Relaxed structures: PbSnS2

Films of PbSnS2 with (11-20) faces were cut to different thicknesses. Each has the bulk's composition, and bare surfaces. Indices refer to the conventional cell of the ordered crystal (R-3m). On the cubic axes of the simpler crystal in which Sn and Pb aren't told apart, (11-20) is of the type {110}. The in-plane lattice was held at the bulk's, and all atoms relaxed.

The (11-20) surface of PbSnS2 (R-3m), 4.2 Å film, relaxed in PBE (VASP):
8
Lattice="7.2678 0.0031 0 -2.4178 6.8415 0 0 0 15.0923" pbc="T T F"
Sn 3.634 0.002 6.537
Pb -1.209 3.421 6.499
S 1.261 1.752 6.887
S 3.589 5.092 6.887
S 4.798 1.672 8.205
S 0.052 5.173 8.205
Pb 0 0 8.593
Sn 2.425 3.422 8.555

The (11-20) surface of PbSnS2 (R-3m), 6.3 Å film, relaxed in PBE (VASP):
12
Lattice="7.2678 0.0031 0 -2.4178 6.8415 0 0 0 17.1846" pbc="T T F"
Sn 3.634 0.002 6.638
Pb -1.209 3.421 6.589
S 1.359 1.853 6.734
S 3.491 4.992 6.734
Pb 0 0 8.592
S 4.781 1.692 8.592
Sn 2.425 3.422 8.592
S 0.069 5.152 8.592
Sn 3.634 0.002 10.547
S 1.359 1.853 10.45
S 3.491 4.992 10.45
Pb -1.209 3.421 10.595

The (11-20) surface of PbSnS2 (R-3m), 8.4 Å film, relaxed in PBE (VASP):
16
Lattice="7.2678 0.0031 0 -2.4178 6.8415 0 0 0 19.2769" pbc="T T F"
Pb -1.209 3.421 6.314
Sn 3.634 0.002 6.425
S 1.268 1.744 6.653
S 3.582 5.101 6.653
S 4.824 1.707 8.082
S 0.026 5.138 8.082
Sn 2.425 3.422 8.336
Pb 0 0 8.411
Sn 3.634 0.002 10.941
Pb -1.209 3.421 10.866
S 1.235 1.717 11.195
S 3.615 5.128 11.195
S 4.791 1.68 12.624
S 0.059 5.164 12.624
Sn 2.425 3.422 12.851
Pb 0 0 12.963
